Relaxed structures: Na3LiZn2S4

In Na3LiZn2S4 at 5 GPa, every Na atom was replaced by K or Ag. Each began in the structure of Na3LiZn2S4, and the atoms and the lattice relaxed at 5 GPa within its symmetry.

Na3LiZn2S4 (Imm2), at 5 GPa, relaxed in RPBE (SIESTA):
{"group": "Imm2", "cell": {"a": 3.878, "b": 8.427, "c": 11.516}, "sites": [["Li", "2b", 0, 0.5, 0.7882], ["Na", "2a", 0, 0, 0.6665], ["Na", "4d", 0, 0.1992, 0.9753], ["S", "2a", 0, 0, 0.4038], ["S", "2b", 0, 0.5, 0.3564], ["S", "4d", 0, 0.2998, 0.6512], ["Zn", "4d", 0, 0.2353, 0.2661]]}

K3LiZn2S4 (Imm2), at 5 GPa, relaxed in PBEsol (VASP):
{"group": "Imm2", "cell": {"a": 3.857, "b": 8.64, "c": 12.127}, "sites": [["K", "2a", 0, 0, 0.6428], ["K", "4d", 0, 0.2026, 0.9762], ["Li", "2b", 0, 0.5, 0.7972], ["S", "2a", 0, 0, 0.3968], ["S", "2b", 0, 0.5, 0.3399], ["S", "4d", 0, 0.3133, 0.6695], ["Zn", "4d", 0, 0.236, 0.266]]}

Ag3LiZn2S4 (Imm2), at 5 GPa, relaxed in PBEsol (VASP):
{"group": "Imm2", "cell": {"a": 3.609, "b": 7.555, "c": 12.61}, "sites": [["Ag", "2b", 0, 0.5, 0.4596], ["Ag", "4d", 0, 0.311, 0.982], ["Li", "2a", 0, 0, 0.2514], ["S", "2a", 0, 0, 0.5875], ["S", "2b", 0, 0.5, 0.6414], ["S", "4d", 0, 0.2635, 0.3316], ["Zn", "4d", 0, 0.2135, 0.7164]]}

Ag3LiZn2S4 (Imm2), at 5 GPa, relaxed in RPBE (SIESTA):
{"group": "Imm2", "cell": {"a": 3.747, "b": 7.914, "c": 12.821}, "sites": [["Ag", "2b", 0, 0.5, 0.5435], ["Ag", "4d", 0, 0.3108, 0.0153], ["Li", "2a", 0, 0, 0.748], ["S", "2a", 0, 0, 0.4118], ["S", "2b", 0, 0.5, 0.358], ["S", "4d", 0, 0.2613, 0.6699], ["Zn", "4d", 0, 0.2142, 0.2841]]}
